Relaxed structures: PtZnIn

Films of PtZnIn with (110) faces were cut to different thicknesses. Each has the bulk's composition, and bare surfaces. The in-plane lattice was held at the bulk's, and all atoms relaxed.

PtZnIn (F-43m), relaxed in PBEsol:
{"group": "F-43m", "cell": {"a": 6.144}, "sites": [["In", "4d", 0.25, 0.25, 0.75], ["Pt", "4a", 0, 0, 0], ["Zn", "4c", 0.25, 0.25, 0.25]]}

The (110) surface of PtZnIn (F-43m), 4.3 Å film, relaxed in r2SCAN:
6
Lattice="6.1728 0 0 0 4.3648 0 0 0 15.1721" pbc="T T F"
In 1.596 0 6.241
Zn 4.491 0 6.747
Pt 3.172 2.182 6.69
Zn 1.404 2.182 8.425
Pt 0.086 0 8.482
In 4.682 2.182 8.931

The (110) surface of PtZnIn (F-43m), 4.3 Å film, relaxed in PBEsol:
6
Lattice="6.1436 0 0 0 4.3442 0 0 0 15.1721" pbc="T T F"
In 1.583 0 6.266
Zn 4.479 0 6.737
Pt 3.153 2.172 6.676
Zn 1.407 2.172 8.436
Pt 0.082 0 8.496
In 4.654 2.172 8.906

The (110) surface of PtZnIn (F-43m), 6.5 Å film, relaxed in r2SCAN:
9
Lattice="6.1728 0 0 0 4.3648 0 0 0 17.3442" pbc="T T F"
In 1.554 0 6.427
Pt 3.113 2.182 6.563
Zn 4.465 0 6.77
Pt 0.089 0 8.672
Zn 1.605 2.182 8.672
In 4.735 2.182 8.672
Zn 4.465 0 10.574
Pt 3.113 2.182 10.781
In 1.554 0 10.918

The (110) surface of PtZnIn (F-43m), 6.5 Å film, relaxed in PBEsol:
9
Lattice="6.1436 0 0 0 4.3442 0 0 0 17.3442" pbc="T T F"
In 1.547 0 6.44
Pt 3.095 2.172 6.568
Zn 4.45 0 6.771
Pt 0.087 0 8.672
Zn 1.596 2.172 8.672
In 4.706 2.172 8.672
Zn 4.45 0 10.574
Pt 3.095 2.172 10.777
In 1.547 0 10.904

The (110) surface of PtZnIn (F-43m), 8.7 Å film, relaxed in r2SCAN:
12
Lattice="6.1728 0 0 0 4.3648 0 0 0 19.5163" pbc="T T F"
In 1.535 0 6.319
Pt 3.093 2.182 6.609
Zn 4.448 0 6.724
Pt 0.066 0 8.568
Zn 1.602 2.182 8.695
In 4.688 2.182 8.751
In 1.602 0 10.765
Zn 4.689 0 10.822
Pt 3.152 2.182 10.948
Zn 1.362 2.182 12.792
Pt 0.006 0 12.907
In 4.621 2.182 13.197

The (110) surface of PtZnIn (F-43m), 8.7 Å film, relaxed in PBEsol:
12
Lattice="6.1436 0 0 0 4.3442 0 0 0 19.5163" pbc="T T F"
In 1.528 0 6.34
Pt 3.077 2.172 6.613
Zn 4.432 0 6.727
Pt 0.065 0 8.576
Zn 1.596 2.172 8.7
In 4.661 2.172 8.752
In 1.59 0 10.765
Zn 4.668 0 10.816
Pt 3.137 2.172 10.94
Zn 1.36 2.172 12.789
Pt 0.006 0 12.903
In 4.6 2.172 13.176

The (110) surface of PtZnIn (F-43m), 10.9 Å film, relaxed in r2SCAN:
15
Lattice="6.1728 0 0 0 4.3648 0 0 0 21.6884" pbc="T T F"
In 1.515 0 6.332
Pt 3.075 2.182 6.605
Zn 4.447 0 6.723
Pt 0.064 0 8.583
Zn 1.59 2.182 8.697
In 4.702 2.182 8.719
In 1.543 0 10.844
Zn 4.675 0 10.844
Pt 3.119 2.182 10.844
Zn 1.59 2.182 12.992
In 4.702 2.182 12.969
Pt 0.064 0 13.106
Zn 4.447 0 14.966
Pt 3.075 2.182 15.083
In 1.515 0 15.357

The (110) surface of PtZnIn (F-43m), 10.9 Å film, relaxed in PBEsol:
15
Lattice="6.1436 0 0 0 4.3442 0 0 0 21.6884" pbc="T T F"
In 1.51 0 6.359
Pt 3.062 2.172 6.617
Zn 4.432 0 6.733
Pt 0.062 0 8.596
Zn 1.579 2.172 8.704
In 4.676 2.172 8.728
In 1.535 0 10.844
Zn 4.655 0 10.844
Pt 3.102 2.172 10.844
Zn 1.579 2.172 12.985
In 4.676 2.172 12.96
Pt 0.062 0 13.092
Zn 4.432 0 14.956
Pt 3.062 2.172 15.071
In 1.51 0 15.33
